Crystal record: FePd3Co3Al (P-4m2)

FePd3Co3Al was modelled from FePd3Ni3Al (P-4m2; itself made from Ni3Fe by substitution) by replacing Ni by Co.

The geometry is from PBEsol (GPAW, 650 eV cutoff) under symmetry constraints. Values from the machine-learned potential PET-OMat-S follow a separate relaxation.

Computing times, on virtual CPUs of a shared server
Method | k-points | One run
PBEsol (GPAW) | 10×10×5 | 4.3 min on 8 CPUs
PET-OMat-S | n/a | under 1 s on 1 CPU
One run is the wall time to compute the 8-atom cell from scratch, at fixed geometry with those k-points, plus any analysis of its bands, orbitals and charges, which differs between methods.

The density of states is a broadened average over interpolated bands, and can be 20% or more from the value at the Fermi level itself. The spins were started parallel, and another order may lie lower.

The crystal is tetragonal, P-4m2 (No. 115), with a = 3.737 Å, c = 7.227 Å. Its sites are Al 1d (0, 0, 1/2); Fe 1a (0, 0, 0); Co 2g (0, 1/2, 0.257), 1c (1/2, 1/2, 1/2); Pd 1b (1/2, 1/2, 0), 2g (1/2, 0, 0.260).

Formation energy (eV/atom): PBEsol gives −0.148, PET-OMat-S gives −0.154
Spin moment per atom (μB): PBEsol gives 1.02
Volume per atom (Å³): PBEsol gives 12.62, PET-OMat-S gives 13.07
Bulk modulus (GPa): PET-OMat-S gives 143
Density of states at E_F (states/eV per atom): PBEsol gives 0.91

It has no band gap in PBEsol, and the states at the Fermi level are mainly Co d.

At 0 K, PET-OMat-S finds no imaginary vibration in a supercell of 32 atoms.